Relaxed structures: Ta2WN3

In Ta2WN3, every W atom was replaced by Mo or Ru. Each began in the structure of Ta2WN3, and the atoms and the lattice relaxed within its symmetry.

Ta2MoN3 (P-62m), relaxed in PBEsol:
{"group": "P-62m", "cell": {"a": 5.146, "c": 2.883}, "sites": [["Mo", "1a", 0, 0, 0], ["N", "3f", 0, 0.3893, 0], ["Ta", "2d", "1/3", "2/3", 0.5]]}

Ta2RuN3 (P-62m), relaxed in PBEsol:
{"group": "P-62m", "cell": {"a": 5.119, "c": 2.874}, "sites": [["N", "3f", 0, 0.3931, 0], ["Ru", "1a", 0, 0, 0], ["Ta", "2d", "1/3", "2/3", 0.5]]}
